Computed properties of MnSiN2 (Cm)

The starting structure is that of GaN (P6_3mc), with Ga replaced by equal parts of Mn and Si in one ordered arrangement.

Structure relaxed by PBEsol in the program VASP. Relaxed separately: the machine-learned potential MACE-MPA-0.

Computing times, on virtual CPUs of a shared server
Method | k-points | One run
PBEsol (VASP) | 10×8×10 | 7.7 min on 2 CPUs
MACE-MPA-0 | n/a | under 1 s on 1 CPU
One run is the wall time to compute the 8-atom cell from scratch, at fixed geometry with those k-points, plus any analysis of its bands, orbitals and charges, which differs between methods.

To within 0.02 Å, the relaxed crystal has the higher symmetry P3m1. In a test of crystals so near a higher symmetry, about one in twenty had stopped over 1 meV per atom short of its minimum. The formation energy's elemental references include antiferromagnetic fcc Mn. Bulk MnSiN2 was computed with one antiparallel order, which can lower its symmetry. At its relaxed geometry under PBEsol, the parallel order ends about 80 meV per magnetic atom higher, and no other order was tried.

data_MnSiN2
_symmetry_space_group_name_H-M 'Cm'
_symmetry_Int_Tables_number 8
_cell_length_a 4.926
_cell_length_b 2.83
_cell_length_c 5.427
_cell_angle_alpha 90
_cell_angle_beta 90.14
_cell_angle_gamma 90
loop_
_atom_site_label
_atom_site_fract_x
_atom_site_fract_y
_atom_site_fract_z
N1 0.9999 0 0.1058
N2 0.3346 0 0.6725
Si1 0.3326 0 0.9868
Mn1 0.9996 0 0.4849

Mn has 4 N at 1.92 to 2.06 Å; Si has 4 N at 1.71 to 1.76 Å.

Method | Formation energy (eV/atom) | Volume per atom (Å³) | Bulk modulus (GPa)
PBEsol | −0.671 | 9.46 | n/a
MACE-MPA-0 | −0.585 | 10.41 | 133

It has no band gap in PBEsol.

A sample of this composition has been made, with a cell that fits Pna21 (Kautzsch et al., 2023).

At 0 K, MACE-MPA-0 finds no imaginary vibration in a supercell of 32 atoms.